Relaxed structures: RhIn2S4

One point defect at a time was put into RhIn2S4: In vacancy (4-fold site); In interstitial. The perfect cell has 28 atoms. Its lattice was held, and the atoms relaxed.

A neutral In vacancy (4-fold site) in RhIn2S4 (Imma), 28-atom cell, relaxed in r2SCAN:
27
Lattice="-7.465 0 0 0 -7.7265 0 0 0 10.3432" pbc="T T T"
In 0 -7.543 0.024
In 0 -4.047 0.024
S -5.757 -1.932 0.212
S -1.708 -1.932 0.212
S 0 -3.553 2.581
S -3.733 -3.446 2.579
Rh -5.544 -1.932 2.618
Rh -1.921 -1.932 2.618
S -3.733 -0.418 2.579
S 0 -0.311 2.581
In 0 -5.795 3.802
S -5.498 -1.932 4.996
S -1.967 -1.932 4.996
In -3.733 -7.722 5.104
In -3.733 -3.867 5.104
S -5.489 -5.795 5.33
S -1.976 -5.795 5.33
In 0 -1.932 6.543
S -3.733 -7.412 7.724
S 0 -7.356 7.743
S -3.733 -4.178 7.724
S 0 -4.234 7.743
Rh -5.608 -5.795 7.751
Rh -1.857 -5.795 7.751
In -3.733 -1.932 9.121
S -5.601 -5.795 10.125
S -1.864 -5.795 10.125

A neutral In vacancy (4-fold site) in RhIn2S4 (Imma), 28-atom cell, relaxed in PBEsol:
27
Lattice="-7.4231 0 0 0 -7.6741 0 0 0 10.2965" pbc="T T T"
In 0 -7.485 0.027
In 0 -4.026 0.027
S -5.734 -1.919 0.234
S -1.689 -1.919 0.234
S 0 -3.491 2.567
S -3.712 -3.403 2.554
Rh -5.527 -1.919 2.603
Rh -1.897 -1.919 2.603
S -3.712 -0.434 2.554
S 0 -0.346 2.567
In 0 -5.756 3.792
S -5.468 -1.919 4.952
S -1.955 -1.919 4.952
In -3.712 -7.671 5.075
In -3.712 -3.84 5.075
S -5.458 -5.756 5.331
S -1.965 -5.756 5.331
In 0 -1.919 6.513
S -3.712 -7.325 7.686
S 0 -7.279 7.716
Rh -5.574 -5.756 7.712
Rh -1.85 -5.756 7.712
S -3.712 -4.186 7.686
S 0 -4.233 7.716
In -3.712 -1.919 9.09
S -5.549 -5.756 10.066
S -1.874 -5.756 10.066

A neutral In interstitial in RhIn2S4 (Imma), 28-atom cell, relaxed in r2SCAN:
29
Lattice="-7.465 0 0 0 -7.7265 0 0 0 10.3432" pbc="T T T"
S -5.715 -1.902 0.302
In -3.278 -5.532 1.526
In -2.259 -1.653 2.009
S -0.091 -0.181 2.478
S -0.01 -3.666 2.564
S -4.092 -0.076 2.603
Rh -5.85 -1.853 2.676
S -4.507 -3.748 2.79
Rh -2.219 -3.782 3.366
In -7.266 -5.815 3.826
In -3.535 -7.689 5.146
S -5.561 -1.734 5.061
S -1.85 -5.721 5.231
S -1.906 -1.938 5.221
S -5.379 -5.81 5.429
In -3.96 -3.672 5.364
In -7.397 -1.873 6.761
S -7.316 -7.273 7.736
S -3.577 -7.247 7.695
Rh -1.727 -5.73 7.653
S -7.302 -4.198 7.745
Rh -5.443 -5.772 7.772
S -3.6 -4.254 7.769
In -4.061 -1.859 8.663
S -1.726 -1.857 9.935
S -1.627 -5.774 10.004
S -5.45 -5.728 10.177
In -7.259 -7.614 10.267
In -7.347 -3.879 10.308

A neutral In interstitial in RhIn2S4 (Imma), 28-atom cell, relaxed in PBEsol:
29
Lattice="-7.4231 0 0 0 -7.6741 0 0 0 10.2965" pbc="T T T"
S -5.684 -1.897 0.326
In -3.246 -5.5 1.533
In -2.275 -1.66 1.968
S -0.106 -0.202 2.467
S -0.024 -3.62 2.564
S -4.119 -0.105 2.586
Rh -5.836 -1.839 2.673
S -4.502 -3.725 2.796
Rh -2.209 -3.744 3.408
In -7.184 -5.782 3.805
S -5.551 -1.685 5.023
In -3.476 -7.629 5.093
S -1.824 -5.641 5.193
S -1.88 -1.946 5.158
S -5.317 -5.771 5.424
In -3.977 -3.603 5.376
In -7.363 -1.868 6.759
S -3.54 -7.184 7.639
Rh -1.705 -5.681 7.603
S -7.274 -7.191 7.692
Rh -5.4 -5.739 7.74
S -7.249 -4.208 7.715
S -3.572 -4.241 7.749
In -4.051 -1.838 8.619
S -1.628 -5.743 9.933
S -1.704 -1.856 9.862
S -5.407 -5.699 10.122
In -7.222 -7.57 10.219
In -7.302 -3.868 10.27
